Relaxed structures: Cu3Al4

The amount of Sn in Cu3Al4 was varied, by putting it in place of one Al atom (next to 6 Al and 6 Cu) in cells of 63, 28 and 7 atoms. In each cell the atoms and the lattice relaxed.

Cu3Al4 (R-3m), relaxed in PBEsol:
{"group": "R-3m", "cell": {"a": 2.791, "c": 42.747}, "sites": [["Al", "6c", 0, 0, 0.2136], ["Al", "6c", 0, 0, 0.36], ["Cu", "3b", 0, 0, 0.5], ["Cu", "6c", 0, 0, 0.0728]]}

Cu3Al4 (R-3m), relaxed in r2SCAN+D3(BJ)-ATM:
{"group": "R-3m", "cell": {"a": 2.769, "c": 42.847}, "sites": [["Al", "6c", 0, 0, 0.2137], ["Al", "6c", 0, 0, 0.3598], ["Cu", "3b", 0, 0, 0.5], ["Cu", "6c", 0, 0, 0.0726]]}

Cu3Al4 (R-3m), relaxed in HSE06:
{"group": "R-3m", "cell": {"a": 2.806, "c": 43.454}, "sites": [["Al", "6c", 0, 0, 0.2136], ["Al", "6c", 0, 0, 0.3599], ["Cu", "3b", 0, 0, 0.5], ["Cu", "6c", 0, 0, 0.0726]]}

Cu3Al4 (R-3m), relaxed in HISS:
{"group": "R-3m", "cell": {"a": 2.795, "c": 43.437}, "sites": [["Al", "6c", 0, 0, 0.2137], ["Al", "6c", 0, 0, 0.3599], ["Cu", "3b", 0, 0, 0.5], ["Cu", "6c", 0, 0, 0.0725]]}

Sn substituting for Al (next to 6 Al and 6 Cu) in Cu3Al4 (R-3m), 2.78% Sn, relaxed in r2SCAN:
63
Lattice="-8.4076 0.0184 0.0052 -4.2197 7.272 0.0052 1.4119 -0.8152 -14.3386" pbc="T T T"
Al -6.998 0.818 -13.189
Al -4.2 0.812 -13.197
Al -1.397 0.806 -13.179
Al -8.407 3.243 -13.19
Al -5.6 3.233 -13.197
Al -2.803 3.231 -13.197
Al -9.815 5.667 -13.193
Al -7.012 5.659 -13.19
Al -4.207 5.652 -13.189
Cu -8.405 1.622 -11.21
Cu -5.591 1.613 -11.215
Cu -2.803 1.618 -11.213
Cu -7.003 4.043 -11.232
Cu -4.193 4.035 -11.215
Cu -9.82 4.051 -11.212
Cu -11.212 6.473 -11.203
Cu -8.419 6.479 -11.212
Cu -5.607 6.468 -11.21
Al -5.599 0.006 -9.18
Al -2.796 0.006 -9.194
Al 0.01 -0.006 -9.185
Al -7.002 2.444 -9.227
Al -4.198 2.424 -9.19
Al -1.403 2.418 -9.194
Al -8.397 4.848 -9.227
Al -5.618 4.842 -9.227
Al -2.805 4.846 -9.18
Cu -4.201 0.813 -7.162
Cu -1.4 0.808 -7.164
Cu -7.006 0.952 -7.215
Cu -8.402 3.245 -7.18
Cu -5.612 3.24 -7.182
Cu -2.804 3.231 -7.162
Cu -9.693 5.596 -7.212
Cu -4.328 5.592 -7.215
Cu -7.011 5.654 -7.18
Al -2.807 1.621 -5.135
Al -8.441 1.677 -5.135
Al -5.579 1.671 -5.138
Al -9.788 4.007 -5.136
Al -7.011 4.048 -5.148
Al -4.237 3.996 -5.138
Sn -11.222 6.479 -5.148
Al -8.364 6.473 -5.136
Al -5.673 6.471 -5.135
Cu -2.805 0.014 -3.101
Cu -5.511 0.066 -3.071
Cu -0.099 0.057 -3.074
Cu -7.014 2.441 -3.118
Cu -4.204 2.427 -3.1
Cu -1.415 2.422 -3.101
Cu -2.813 4.739 -3.071
Cu -8.415 4.859 -3.116
Cu -5.621 4.854 -3.118
Al -7.009 0.822 -1.138
Al -4.194 0.822 -1.102
Al -1.415 0.817 -1.102
Al -8.412 3.248 -1.128
Al -5.613 3.241 -1.133
Al -2.809 3.221 -1.102
Al -9.823 5.671 -1.135
Al -7.019 5.661 -1.128
Al -4.216 5.659 -1.138

Sn substituting for Al (next to 6 Al and 6 Cu) in Cu3Al4 (R-3m), 2.78% Sn, relaxed in PBEsol:
63
Lattice="-8.4279 0.0154 0.0067 -4.2273 7.2911 0.0067 1.4177 -0.8185 -14.2603" pbc="T T T"
Al -7.011 0.816 -13.105
Al -4.207 0.811 -13.116
Al -1.398 0.807 -13.094
Al -8.424 3.248 -13.105
Al -5.609 3.239 -13.113
Al -2.806 3.238 -13.116
Al -9.834 5.678 -13.11
Al -7.025 5.672 -13.105
Al -4.212 5.664 -13.105
Cu -7.016 4.051 -11.165
Cu -8.423 1.619 -11.14
Cu -5.599 1.611 -11.146
Cu -2.81 1.622 -11.145
Cu -4.195 4.043 -11.146
Cu -9.845 4.059 -11.143
Cu -11.234 6.486 -11.131
Cu -8.438 6.497 -11.143
Cu -5.613 6.485 -11.14
Al -7.017 2.449 -9.176
Al -8.414 4.858 -9.177
Al -5.629 4.852 -9.176
Al -5.613 0.003 -9.121
Al -2.801 0.004 -9.142
Al 0.012 -0.007 -9.127
Al -4.206 2.428 -9.135
Al -1.404 2.424 -9.142
Al -2.809 4.86 -9.121
Cu -7.021 0.962 -7.17
Cu -9.705 5.603 -7.167
Cu -4.344 5.6 -7.17
Cu -4.208 0.813 -7.122
Cu -1.402 0.809 -7.124
Cu -5.626 3.248 -7.142
Cu -2.808 3.238 -7.122
Cu -8.419 3.251 -7.14
Cu -7.025 5.665 -7.14
Al -2.811 1.623 -5.106
Al -8.458 1.678 -5.108
Al -5.591 1.673 -5.112
Al -9.809 4.015 -5.109
Al -4.244 4.005 -5.112
Al -7.026 4.056 -5.12
Sn -11.245 6.493 -5.12
Al -8.382 6.488 -5.109
Al -5.682 6.486 -5.108
Cu -2.811 0.011 -3.088
Cu -5.513 0.068 -3.063
Cu -0.109 0.063 -3.067
Cu -7.03 2.443 -3.105
Cu -4.214 2.433 -3.086
Cu -1.415 2.429 -3.088
Cu -2.816 4.741 -3.063
Cu -8.435 4.87 -3.103
Cu -5.63 4.866 -3.105
Al -7.026 0.819 -1.145
Al -4.202 0.824 -1.1
Al -1.419 0.82 -1.1
Al -5.626 3.248 -1.135
Al -2.814 3.227 -1.1
Al -8.431 3.254 -1.128
Al -9.845 5.684 -1.139
Al -7.034 5.674 -1.128
Al -4.222 5.675 -1.145

Sn substituting for Al (next to 6 Al and 6 Cu) in Cu3Al4 (R-3m), 2.78% Sn, relaxed in r2SCAN+D3(BJ)-ATM:
63
Lattice="-8.3627 0.0181 0.0057 -4.197 7.2333 0.0057 1.4053 -0.8113 -14.3001" pbc="T T T"
Al -6.961 0.813 -13.155
Al -4.177 0.809 -13.162
Al -8.363 3.225 -13.156
Al -5.573 3.217 -13.162
Al -2.789 3.214 -13.162
Al -9.762 5.636 -13.157
Al -6.975 5.63 -13.156
Al -4.185 5.622 -13.155
Al -1.389 0.802 -13.145
Cu -8.36 1.614 -11.179
Cu -5.561 1.606 -11.184
Cu -2.787 1.609 -11.182
Cu -9.767 4.028 -11.18
Cu -6.966 4.022 -11.2
Cu -4.171 4.013 -11.184
Cu -11.152 6.438 -11.171
Cu -8.372 6.444 -11.18
Cu -5.577 6.433 -11.179
Al -5.569 0.006 -9.157
Al -2.781 0.005 -9.168
Al 0.01 -0.006 -9.162
Al -6.965 2.431 -9.2
Al -4.175 2.411 -9.164
Al -1.395 2.406 -9.168
Al -8.353 4.823 -9.2
Al -5.588 4.816 -9.2
Al -2.79 4.82 -9.157
Cu -6.968 0.94 -7.195
Cu -8.357 3.227 -7.16
Cu -5.582 3.223 -7.162
Cu -9.647 5.57 -7.191
Cu -6.973 5.624 -7.16
Cu -4.298 5.565 -7.195
Cu -4.178 0.808 -7.143
Cu -1.391 0.803 -7.144
Cu -2.789 3.215 -7.143
Al -2.791 1.612 -5.121
Al -8.394 1.667 -5.121
Al -5.549 1.661 -5.125
Al -9.735 3.986 -5.122
Al -6.973 4.026 -5.134
Al -4.213 3.975 -5.125
Sn -11.161 6.444 -5.132
Al -8.319 6.438 -5.122
Al -5.641 6.436 -5.121
Cu -2.79 0.014 -3.093
Cu -5.484 0.062 -3.063
Cu -0.094 0.054 -3.067
Cu -6.975 2.426 -3.11
Cu -4.181 2.414 -3.092
Cu -1.407 2.409 -3.093
Cu -2.796 4.719 -3.063
Cu -8.369 4.832 -3.108
Cu -5.589 4.828 -3.11
Al -6.97 0.815 -1.131
Al -4.171 0.817 -1.098
Al -1.406 0.812 -1.098
Al -8.366 3.229 -1.123
Al -5.583 3.223 -1.127
Al -2.794 3.204 -1.098
Al -9.767 5.639 -1.127
Al -6.979 5.631 -1.123
Al -4.191 5.628 -1.131

Sn substituting for Al (next to 6 Al and 6 Cu) in Cu3Al4 (R-3m), 2.78% Sn, relaxed in HSE06:
63
Lattice="-8.4806 -0.0004 -0.0032 -4.2399 7.3446 -0.0032 1.408 -0.8129 -14.4616" pbc="T T T"
Al -7.071 0.82 -13.32
Al -4.249 0.821 -13.323
Al -1.421 0.82 -13.304
Al -8.487 3.269 -13.323
Al -5.658 3.267 -13.326
Al -2.835 3.269 -13.323
Al -9.9 5.716 -13.326
Al -7.075 5.716 -13.323
Al -4.245 5.714 -13.32
Cu -8.49 1.632 -11.327
Cu -5.654 1.63 -11.33
Cu -2.839 1.639 -11.323
Cu -9.909 4.083 -11.332
Cu -7.073 4.083 -11.346
Cu -4.239 4.081 -11.33
Cu -11.312 6.531 -11.328
Cu -8.491 6.54 -11.332
Cu -5.658 6.536 -11.327
Al -5.658 0.003 -9.285
Al -2.831 0.007 -9.286
Al -0.004 0.002 -9.28
Al -4.242 2.449 -9.285
Al -1.421 2.449 -9.286
Al -7.071 2.464 -9.32
Al -8.474 4.892 -9.322
Al -5.669 4.892 -9.32
Al -2.832 4.899 -9.285
Cu -7.067 0.928 -7.288
Cu -8.478 3.267 -7.254
Cu -5.659 3.267 -7.253
Cu -9.799 5.658 -7.291
Cu -7.068 5.709 -7.254
Cu -4.337 5.656 -7.288
Cu -4.24 0.816 -7.231
Cu -1.415 0.817 -7.229
Cu -2.827 3.264 -7.231
Al -2.826 1.631 -5.171
Al -8.51 1.68 -5.184
Al -5.623 1.68 -5.183
Al -9.866 4.029 -5.185
Al -4.267 4.029 -5.183
Al -7.067 4.08 -5.196
Sn -11.307 6.528 -5.189
Al -8.422 6.53 -5.185
Al -5.71 6.53 -5.184
Cu -2.826 0 -3.121
Cu -5.562 0.052 -3.093
Cu -0.09 0.052 -3.09
Cu -7.068 2.45 -3.143
Cu -4.24 2.448 -3.122
Cu -1.413 2.448 -3.121
Cu -2.826 4.791 -3.093
Cu -8.479 4.895 -3.143
Cu -5.656 4.896 -3.143
Al -7.067 0.815 -1.141
Al -4.229 0.823 -1.11
Al -1.426 0.823 -1.107
Al -8.479 3.266 -1.137
Al -5.657 3.266 -1.139
Al -2.828 3.251 -1.11
Al -9.895 5.713 -1.145
Al -7.068 5.71 -1.137
Al -4.239 5.713 -1.141

Sn substituting for Al (next to 6 Al and 6 Cu) in Cu3Al4 (R-3m), 2.78% Sn, relaxed in HISS:
63
Lattice="-8.4429 0.0011 -0.0045 -4.2224 7.3112 -0.0045 1.3995 -0.808 -14.4612" pbc="T T T"
Al -7.043 0.819 -13.323
Al -4.233 0.819 -13.325
Al -1.417 0.818 -13.308
Al -8.453 3.257 -13.327
Al -5.637 3.255 -13.328
Al -2.826 3.256 -13.325
Al -9.86 5.693 -13.329
Al -7.047 5.692 -13.327
Al -4.23 5.69 -13.323
Cu -8.455 1.629 -11.331
Cu -5.633 1.626 -11.333
Cu -2.828 1.633 -11.326
Cu -9.867 4.066 -11.336
Cu -7.045 4.067 -11.347
Cu -4.225 4.065 -11.333
Cu -11.265 6.504 -11.334
Cu -8.455 6.512 -11.336
Cu -5.638 6.508 -11.331
Al -5.635 0.006 -9.289
Al -2.821 0.008 -9.286
Al -0.007 0.004 -9.284
Al -4.226 2.44 -9.287
Al -1.417 2.439 -9.286
Al -7.042 2.453 -9.317
Al -8.44 4.873 -9.32
Al -5.646 4.872 -9.317
Al -2.822 4.877 -9.289
Cu -7.037 0.911 -7.288
Cu -8.443 3.253 -7.254
Cu -5.634 3.253 -7.253
Cu -9.77 5.641 -7.291
Cu -4.308 5.639 -7.288
Cu -7.039 5.686 -7.254
Cu -4.222 0.814 -7.232
Cu -1.411 0.815 -7.229
Cu -2.816 3.249 -7.232
Al -2.814 1.625 -5.171
Al -8.473 1.674 -5.185
Al -5.599 1.673 -5.183
Al -9.824 4.012 -5.185
Al -4.248 4.012 -5.183
Al -7.036 4.062 -5.196
Sn -11.258 6.5 -5.186
Al -8.387 6.502 -5.185
Al -5.686 6.501 -5.185
Cu -5.545 0.048 -3.093
Cu -2.814 -0.001 -3.12
Cu -0.083 0.048 -3.09
Cu -7.037 2.44 -3.142
Cu -4.222 2.438 -3.122
Cu -1.406 2.437 -3.12
Cu -2.814 4.778 -3.093
Cu -8.44 4.873 -3.143
Cu -5.632 4.874 -3.142
Al -7.035 0.812 -1.14
Al -4.211 0.819 -1.112
Al -1.418 0.819 -1.11
Al -2.815 3.237 -1.112
Al -8.441 3.252 -1.138
Al -5.632 3.252 -1.139
Al -9.85 5.687 -1.143
Al -7.037 5.685 -1.138
Al -4.221 5.687 -1.14

Sn substituting for Al (next to 6 Al and 6 Cu) in Cu3Al4 (R-3m), 6.25% Sn, relaxed in r2SCAN:
{"group": "R3m", "cell": {"a": 5.632, "c": 43.086}, "sites": [["Al", "3a", 0, 0, 0.2156], ["Al", "3a", 0, 0, 0.3581], ["Al", "3a", 0, 0, 0.6403], ["Al", "9b", 0.0008, 0.5004, 0.6398], ["Al", "9b", 0.1667, 0.3334, 0.5473], ["Al", "9b", 0.1668, 0.3335, 0.1196], ["Al", "9b", 0.1669, 0.3339, 0.6929], ["Cu", "3a", 0, 0, 0.0727], ["Cu", "3a", 0, 0, 0.4998], ["Cu", "3a", 0, 0, 0.9274], ["Cu", "9b", 0.0187, 0.5093, 0.071], ["Cu", "9b", 0.1684, 0.3368, 0.261], ["Cu", "9b", 0.1763, 0.3526, 0.835], ["Sn", "3a", 0, 0, 0.7862]]}

Sn substituting for Al (next to 6 Al and 6 Cu) in Cu3Al4 (R-3m), 6.25% Sn, relaxed in PBEsol:
{"group": "R3m", "cell": {"a": 5.651, "c": 42.78}, "sites": [["Al", "3a", 0, 0, 0.2157], ["Al", "3a", 0, 0, 0.3581], ["Al", "3a", 0, 0, 0.6402], ["Al", "9b", 0.0009, 0.5004, 0.6396], ["Al", "9b", 0.1668, 0.3335, 0.1197], ["Al", "9b", 0.1668, 0.3336, 0.5472], ["Al", "9b", 0.1669, 0.3338, 0.6932], ["Cu", "3a", 0, 0, 0.0728], ["Cu", "3a", 0, 0, 0.4998], ["Cu", "3a", 0, 0, 0.9272], ["Cu", "9b", 0.0198, 0.5099, 0.0712], ["Cu", "9b", 0.1691, 0.3382, 0.2609], ["Cu", "9b", 0.1767, 0.3533, 0.8349], ["Sn", "3a", 0, 0, 0.7862]]}

Sn substituting for Al (next to 6 Al and 6 Cu) in Cu3Al4 (R-3m), 6.25% Sn, relaxed in r2SCAN+D3(BJ)-ATM:
{"group": "R3m", "cell": {"a": 5.603, "c": 42.951}, "sites": [["Al", "3a", 0, 0, 0.2155], ["Al", "3a", 0, 0, 0.3581], ["Al", "3a", 0, 0, 0.6403], ["Al", "9b", 0, 0.5, 0.2139], ["Al", "9b", 0.0007, 0.5004, 0.6399], ["Al", "9b", 0.1668, 0.3335, 0.1196], ["Al", "9b", 0.167, 0.3339, 0.6929], ["Cu", "3a", 0, 0, 0.0727], ["Cu", "3a", 0, 0, 0.4998], ["Cu", "3a", 0, 0, 0.9274], ["Cu", "9b", 0.0179, 0.509, 0.071], ["Cu", "9b", 0.1683, 0.3366, 0.261], ["Cu", "9b", 0.176, 0.3519, 0.835], ["Sn", "3a", 0, 0, 0.7863]]}

Sn substituting for Al (next to 6 Al and 6 Cu) in Cu3Al4 (R-3m), 6.25% Sn, relaxed in HSE06:
{"group": "R3m", "cell": {"a": 5.686, "c": 43.477}, "sites": [["Al", "3a", 0, 0, 0.3596], ["Al", "3a", 0, 0, 0.642], ["Al", "3a", 0, 0, 0.7844], ["Al", "9b", 0.0002, 0.5001, 0.2139], ["Al", "9b", 0.0004, 0.5002, 0.7858], ["Al", "9b", 0.0005, 0.5003, 0.6407], ["Al", "9b", 0.167, 0.334, 0.6933], ["Cu", "3a", 0, 0, 0.0723], ["Cu", "3a", 0, 0, 0.5001], ["Cu", "3a", 0, 0, 0.9276], ["Cu", "9b", 0.0027, 0.5013, 0.0721], ["Cu", "9b", 0.0171, 0.5085, 0.4983], ["Cu", "9b", 0.1751, 0.3503, 0.2625], ["Sn", "3a", 0, 0, 0.214]]}

Sn substituting for Al (next to 6 Al and 6 Cu) in Cu3Al4 (R-3m), 6.25% Sn, relaxed in HISS:
{"group": "R3m", "cell": {"a": 5.659, "c": 43.479}, "sites": [["Al", "3a", 0, 0, 0.2155], ["Al", "3a", 0, 0, 0.3581], ["Al", "3a", 0, 0, 0.6404], ["Al", "9b", 0.0006, 0.5003, 0.6401], ["Al", "9b", 0.1668, 0.3336, 0.1194], ["Al", "9b", 0.1669, 0.3337, 0.5476], ["Al", "9b", 0.1669, 0.3338, 0.6926], ["Cu", "3a", 0, 0, 0.0723], ["Cu", "3a", 0, 0, 0.4999], ["Cu", "3a", 0, 0, 0.9277], ["Cu", "9b", 0.0159, 0.5079, 0.0708], ["Cu", "9b", 0.1678, 0.3355, 0.2612], ["Cu", "9b", 0.1746, 0.3493, 0.8349], ["Sn", "3a", 0, 0, 0.786]]}

Sn substituting for Al (next to 6 Al and 6 Cu) in Cu3Al4 (R-3m), 25% Sn, relaxed in r2SCAN:
7
Lattice="-2.9424 0 0 1.4712 -2.5482 0 1.4712 0.8494 14.3875" pbc="T T T"
Al -1.471 -0.849 1.2
Cu 0 0 3.105
Al 0 -1.699 5.058
Cu -1.471 -0.849 6.972
Sn 0 0 9.227
Cu 0 -1.699 11.462
Al 1.471 -0.849 13.333

Sn substituting for Al (next to 6 Al and 6 Cu) in Cu3Al4 (R-3m), 25% Sn, relaxed in PBEsol:
7
Lattice="-2.9462 0 0 1.4731 -2.5515 0 1.4731 0.8505 14.2727" pbc="T T T"
Al -1.473 -0.851 1.199
Cu 0 0 3.088
Al 0 -1.701 5.024
Cu -1.473 -0.851 6.925
Sn 0 0 9.149
Cu 0 -1.701 11.356
Al 1.473 -0.851 13.213

Sn substituting for Al (next to 6 Al and 6 Cu) in Cu3Al4 (R-3m), 25% Sn, relaxed in r2SCAN+D3(BJ)-ATM:
7
Lattice="-2.9263 0 0 1.4632 -2.5343 0 1.4632 0.8448 14.3438" pbc="T T T"
Al -1.463 -0.845 1.194
Cu 0 0 3.096
Al 0 -1.69 5.042
Cu -1.463 -0.845 6.952
Sn 0 0 9.198
Cu 0 -1.69 11.426
Al 1.463 -0.845 13.295

Sn substituting for Al (next to 6 Al and 6 Cu) in Cu3Al4 (R-3m), 25% Sn, relaxed in HSE06:
7
Lattice="-2.9816 0 0 1.4908 -2.5822 0 1.4908 0.8607 14.4391" pbc="T T T"
Al -1.491 -0.861 1.188
Cu 0 0 3.106
Al 0 -1.721 5.074
Cu -1.491 -0.861 7.007
Sn 0 0 9.269
Cu 0 -1.721 11.503
Al 1.491 -0.861 13.389

Sn substituting for Al (next to 6 Al and 6 Cu) in Cu3Al4 (R-3m), 25% Sn, relaxed in HISS:
7
Lattice="-2.9658 0 0 1.4829 -2.5684 0 1.4829 0.8561 14.4505" pbc="T T T"
Al -1.483 -0.856 1.185
Cu 0 0 3.107
Al 0 -1.712 5.081
Cu -1.483 -0.856 7.025
Sn 0 0 9.279
Cu 0 -1.712 11.503
Al 1.483 -0.856 13.397
